Crystal record: Tl2HgTe2 (P21/m)

This crystal was modelled from In2HgTe2 (P21/m) by replacing In by Tl.

PBEsol: plane-wave DFT (our DFT code), gave the structure
HSE06: hybrid DFT (VASP), at the PBEsol geometry

Computing times, on virtual CPUs of a shared AMD EPYC server
Method | k-points | One run
PBEsol (our DFT code) | 6×8×3 | 77 s on 1 CPU
HSE06 (VASP) | 6×10×4 | not given
One run is the wall time to compute the 10-atom cell from scratch, at fixed geometry with those k-points, plus any analysis of its bands, orbitals and charges, which differs between methods. HSE06 (VASP) takes its exact exchange from every second k-point along each axis.

An atom moved by 1.2 Å as the cell relaxed, so its bonds may not be those that it was built with. The cell's proportions changed by 40% as it relaxed. HSE06 tends to make a metal's bands too wide and its moments too large, so a GGA is often nearer to measurement. The density of states is a broadened average over interpolated bands, and can be 20% or more from the value at the Fermi level itself.

Property | Method and value
Formation energy (eV/atom) | PBEsol gives −0.095
Volume per atom (Å³) | PBEsol gives 31.38
Density of states at E_F (states/eV per atom) | PBEsol gives 0.44, HSE06 gives 0.34
Highest phonon at Γ (cm⁻¹) | PBEsol gives 109

It has no band gap in PBEsol. It has none in HSE06 either. r2SCAN in our DFT code has no result, as its relaxation didn't settle in 14 steps. The hybrid HISS in our DFT code has no result, as its relaxation didn't settle in 14 steps.

At 0 K, PBEsol finds it unstable against strain.

The crystal is monoclinic (P21/m). Its primitive cell in fractional coordinates:
a, b, c = 6.314, 4.443, 12.263 Å; α, β, γ = 90°, 114.18°, 90°
Tl 0.6871 0.75 0.3743
Tl 0.3129 0.25 0.6257
Tl 0.9589 0.75 0.7681
Tl 0.0411 0.25 0.2319
Te 0.2218 0.75 0.4164
Te 0.7782 0.25 0.5836
Te 0.5078 0.75 0.8327
Te 0.4922 0.25 0.1673
Hg 0.1854 0.75 0.0357
Hg 0.8146 0.25 0.9643